Computed properties of Sr4PbTe3Se2 (Cm)

This crystal was built from Sr4PbS5 (I4/m) by replacing S by Se, then replacing 60% of the Se by Te in an ordered pattern.

Method
The geometry is from r2SCAN (our DFT code, 500 eV cutoff) under symmetry constraints. Single-point runs followed with the hybrid HSE06 (VASP). Values from PBEsol (our DFT code) follow a separate relaxation.

Computing times, on virtual CPUs of a shared AMD EPYC server
Method | k-points | One run
r2SCAN (our DFT code) | 5×5×5 | 2.9 min on 1 CPU
PBEsol (our DFT code) | 5×5×5 | 1.8 min on 1 CPU
r2SCAN+rVV10 (VASP) | 5×5×5 | not given
TASK (GPAW) | 5×5×5 | not given
HSE12s (VASP) | 3×3×3 | not given
HSE06 (VASP) | 3×3×3 | not given
One run is the wall time to compute the 10-atom cell from scratch, at fixed geometry with those k-points, plus any analysis of its bands, orbitals and charges, which differs between methods.

Spin-orbit coupling is left out of the properties listed below, though the crystal holds Pb and Te.

Properties
Property | Method and value
Band gap (eV) | r2SCAN gives 2.18, HSE06 gives 2.38, PBEsol gives 1.86
Formation energy (eV/atom) | r2SCAN gives −1.835, PBEsol gives −1.568
Volume per atom (Å³) | r2SCAN gives 34.57, PBEsol gives 33.16
Mean static permittivity | r2SCAN gives 25.3, PBEsol gives 20.7
Harmonic-mean hole mass (m_e) | r2SCAN gives 0.29

In r2SCAN the valence edge is mainly Te p.

Stability
At 0 K, r2SCAN finds no imaginary vibration at the zone centre. Its r2SCAN energy of mixing from Sr4PbSe5 and Sr4PbTe5 in the I4/m structure is +19 meV/atom.

Structure
data_Sr4PbTe3Se2
_symmetry_space_group_name_H-M 'Cm'
_symmetry_Int_Tables_number 8
_cell_length_a 14.549
_cell_length_b 6.515
_cell_length_c 10.3
_cell_angle_alpha 90
_cell_angle_beta 134.92
_cell_angle_gamma 90
loop_
_atom_site_label
_atom_site_fract_x
_atom_site_fract_y
_atom_site_fract_z
Te1 0.4964 0 0.0007
Te2 0.1018 0 0.3959
Se1 0.9009 0 0.598
Te3 0.2977 0 0.1985
Se2 0.6989 0 0.8008
Sr1 0.1892 0 0.7933
Sr2 0.7987 0 0.1967
Sr3 0.6174 0 0.4238
Sr4 0.4101 0 0.6076
Pb1 0.9889 0 0.9846